Relaxed structures: Zr2GeSiO8

In Zr2GeSiO8, one Zr atom in 4 (site 2 of 2) was replaced by La, Hf or Ta. All runs used one cell of 24 atoms, in which the atoms and the lattice relaxed.

Hf substituting for Zr (site 2 of 2) in Zr2GeSiO8 (I-4), 1 in 4, relaxed in PBE (GPAW) (doubtful):
24
Lattice="0 -5.3171 -3.4246 0 -5.3171 3.4246 -6.8492 0 0.0001" pbc="T T T"
O -3.704 -3.493 -1.996
O -6.475 -6.183 -1.893
Si -5.137 -2.659 -1.712
Zr -1.712 -2.658 -1.712
O -3.799 -6.183 -1.531
O -6.57 -3.493 -1.428
O -5.317 -9.767 -0.374
O -1.895 -4.454 -0.369
O -1.427 -7.142 -0.279
O -4.852 -1.829 -0.277
Ge -3.428 -5.317 0
Zr -0.001 -5.317 0
Ge -6.846 0 0
Zr -3.423 0 0
O -5.422 -7.146 0.277
O -1.998 -1.825 0.279
O -1.529 -9.771 0.369
O -4.957 -4.45 0.374
O -0.277 -3.488 1.426
O -3.057 -6.181 1.531
Hf -5.137 -2.659 1.712
Si -1.712 -2.658 1.712
O -0.368 -6.181 1.894
O -3.147 -3.488 1.998

Ta substituting for Zr (site 2 of 2) in Zr2GeSiO8 (I-4), 1 in 4, spin-polarized, relaxed in PBE (GPAW):
24
Lattice="-0.0018 -5.2478 -3.4316 0.0018 -5.2478 3.4316 -6.8545 0 -0.0037" pbc="T T T"
O -3.719 -3.462 -1.992
O -6.445 -6.139 -1.907
Ta -5.142 -7.863 -1.719
Zr -1.715 -2.633 -1.717
O -3.838 -6.139 -1.53
O -6.564 -3.462 -1.445
O -5.319 -9.58 -0.408
O -1.908 -4.411 -0.384
O -1.418 -7.052 -0.288
O -4.867 -1.761 -0.288
Ge -3.453 -5.253 0.007
Zr -0.01 -5.247 0.002
O -5.415 -7.009 0.283
O -2.009 -1.804 0.286
O -1.519 -9.658 0.382
O -4.963 -4.332 0.403
O -0.28 -3.464 1.408
O -3.051 -6.111 1.537
Si -5.14 -7.858 1.713
Si -1.713 -2.635 1.715
O -0.374 -6.111 1.893
O -3.145 -3.464 2.022
Ge -6.827 -5.253 3.419
Zr -3.416 -5.247 3.428
